Relaxed structures: KTl2F7

In KTl2F7, a fraction x of the Tl atoms was replaced by In. Every composition used one cell of 10 atoms with 2 of these sites, and the atoms and the lattice relaxed.

KTl2F7 (Cmmm), unstable to distortion according to a learned potential, relaxed in PBEsol (ABINIT):
{"group": "Cmmm", "cell": {"a": 6.89, "b": 11.153, "c": 4.325}, "sites": [["F", "2c", 0, 0.5, 0.5], ["F", "4i", 0, 0.2782, 0], ["F", "8q", 0.1893, 0.1392, 0.5], ["K", "2a", 0, 0, 0], ["Tl", "4j", 0, 0.3045, 0.5]]}

KTl2F7 (Cmmm), unstable to distortion according to a learned potential, relaxed in r2SCAN (VASP):
{"group": "Cmmm", "cell": {"a": 6.895, "b": 11.103, "c": 4.313}, "sites": [["F", "2c", 0, 0.5, 0.5], ["F", "4i", 0, 0.2783, 0], ["F", "8q", 0.1892, 0.1389, 0.5], ["K", "2a", 0, 0, 0], ["Tl", "4j", 0, 0.3044, 0.5]]}

KTlInF7 (Amm2), unstable to distortion according to a learned potential, relaxed in PBEsol (ABINIT):
{"group": "Amm2", "cell": {"a": 4.228, "b": 6.784, "c": 11.036}, "sites": [["F", "2a", 0, 0, 0.2717], ["F", "2a", 0, 0, 0.7069], ["F", "2b", 0.5, 0, 0.5051], ["F", "4e", 0.5, 0.1825, 0.8593], ["F", "4e", 0.5, 0.1961, 0.1421], ["In", "2b", 0.5, 0, 0.6969], ["K", "2a", 0, 0, 0.0083], ["Tl", "2b", 0.5, 0, 0.3083]]}

KTlInF7 (Amm2), unstable to distortion according to a learned potential, relaxed in r2SCAN (VASP):
{"group": "Amm2", "cell": {"a": 4.222, "b": 6.797, "c": 10.987}, "sites": [["F", "2a", 0, 0, 0.2728], ["F", "2a", 0, 0, 0.7083], ["F", "2b", 0.5, 0, 0.5048], ["F", "4e", 0.5, 0.1833, 0.8598], ["F", "4e", 0.5, 0.196, 0.1415], ["In", "2b", 0.5, 0, 0.697], ["K", "2a", 0, 0, 0.0067], ["Tl", "2b", 0.5, 0, 0.3078]]}

KIn2F7 (Cmmm), relaxed in PBEsol (ABINIT):
{"group": "Cmmm", "cell": {"a": 6.67, "b": 10.87, "c": 4.156}, "sites": [["F", "2c", 0, 0.5, 0.5], ["F", "4i", 0, 0.2937, 0], ["F", "8q", 0.1886, 0.1428, 0.5], ["In", "4j", 0, 0.3065, 0.5], ["K", "2a", 0, 0, 0]]}
